Relaxed structures: LuTaO4

Hydrostatic pressure was applied to LuTaO4. The atoms and the lattice relaxed at each pressure.

LuTaO4 (P-4m2), at 1.5 GPa, relaxed in PBEsol (VASP):
{"group": "P-4m2", "cell": {"a": 3.521, "c": 5.207}, "sites": [["Lu", "1a", 0, 0, 0], ["O", "2g", 0, 0.5, 0.2275], ["O", "2g", 0, 0.5, 0.6865], ["Ta", "1c", 0.5, 0.5, 0.5]]}

LuTaO4 (P-4m2), at 4.5 GPa, relaxed in PBEsol (VASP):
{"group": "P-4m2", "cell": {"a": 3.508, "c": 5.171}, "sites": [["Lu", "1a", 0, 0, 0], ["O", "2g", 0, 0.5, 0.2298], ["O", "2g", 0, 0.5, 0.69], ["Ta", "1c", 0.5, 0.5, 0.5]]}

LuTaO4 (P-4m2), at 6 GPa, relaxed in PBEsol (VASP) (doubtful):
{"group": "P-4m2", "cell": {"a": 3.502, "c": 5.154}, "sites": [["Lu", "1a", 0, 0, 0], ["O", "2g", 0, 0.5, 0.2309], ["O", "2g", 0, 0.5, 0.6917], ["Ta", "1c", 0.5, 0.5, 0.5]]}
